Relaxed structures: Ta3Au

Superlattices of Ta3Au and W3Au were built with (111) interfaces. Each has n planes of Ta and then n of W, and n was varied. Each stands free: its atoms and lattice relaxed, so the two kinds of layer share one in-plane lattice. The two pure crystals are given unstrained, in the same structure.

Ta3Au (Pm-3n), relaxed in HISS:
{"group": "Pm-3n", "cell": {"a": 5.208}, "sites": [["Au", "2a", 0, 0, 0], ["Ta", "6c", 0, 0.5, 0.25]]}

Ta3W3Au2 (R32), 1 + 1 superlattice, relaxed in PBEsol:
{"group": "R32", "cell": {"a": 7.211, "c": 8.83}, "sites": [["Au", "6c", 0, 0, 0.2547], ["Ta", "9e", 0, 0.2575, 0.5], ["W", "9d", 0, 0.7569, 0]]}

Ta3W3Au2 (R32), 1 + 1 superlattice, relaxed in HISS:
{"group": "R32", "cell": {"a": 7.236, "c": 8.859}, "sites": [["Au", "6c", 0, 0, 0.2603], ["Ta", "9e", 0, 0.263, 0.5], ["W", "9d", 0, 0.759, 0]]}

Ta3W3Au2 (R32), 1 + 1 superlattice, relaxed in HSE06:
{"group": "R32", "cell": {"a": 7.252, "c": 8.867}, "sites": [["Au", "6c", 0, 0, 0.2592], ["Ta", "9e", 0, 0.2626, 0.5], ["W", "9d", 0, 0.759, 0]]}

Ta3W3Au2 (R-3), 2 + 2 superlattice, relaxed in PBEsol:
{"group": "R-3", "cell": {"a": 7.177, "c": 17.836}, "sites": [["Au", "3a", 0, 0, 0], ["Au", "3b", 0, 0, 0.5], ["Au", "6c", 0, 0, 0.2556], ["Ta", "18f", 0.0007, 0.7461, 0.3786], ["W", "18f", 0.0006, 0.7591, 0.8718]]}

Ta3W3Au2 (R-3), 2 + 2 superlattice, relaxed in HISS:
{"group": "R-3", "cell": {"a": 7.192, "c": 17.948}, "sites": [["Au", "3a", 0, 0, 0], ["Au", "3b", 0, 0, 0.5], ["Au", "6c", 0, 0, 0.2579], ["Ta", "18f", 0.0018, 0.7449, 0.38], ["W", "18f", 0.0019, 0.7624, 0.8708]]}

Ta3W3Au2 (R-3), 2 + 2 superlattice, relaxed in HSE06:
{"group": "R-3", "cell": {"a": 7.205, "c": 17.979}, "sites": [["Au", "3a", 0, 0, 0], ["Au", "3b", 0, 0, 0.5], ["Au", "6c", 0, 0, 0.2576], ["Ta", "18f", 0.0013, 0.2561, 0.3797], ["W", "18f", 0.0016, 0.2398, 0.8708]]}

W3Au (Pm-3n), relaxed in r2SCAN:
{"group": "Pm-3n", "cell": {"a": 5.042}, "sites": [["Au", "2a", 0, 0, 0], ["W", "6c", 0, 0.5, 0.25]]}

W3Au (Pm-3n), relaxed in PBEsol:
{"group": "Pm-3n", "cell": {"a": 5.021}, "sites": [["Au", "2a", 0, 0, 0], ["W", "6c", 0, 0.5, 0.25]]}

W3Au (Pm-3n), relaxed in HISS:
{"group": "Pm-3n", "cell": {"a": 5.018}, "sites": [["Au", "2a", 0, 0, 0], ["W", "6c", 0, 0.5, 0.25]]}

W3Au (Pm-3n), relaxed in HSE06:
{"group": "Pm-3n", "cell": {"a": 5.031}, "sites": [["Au", "2a", 0, 0, 0], ["W", "6c", 0, 0.5, 0.25]]}
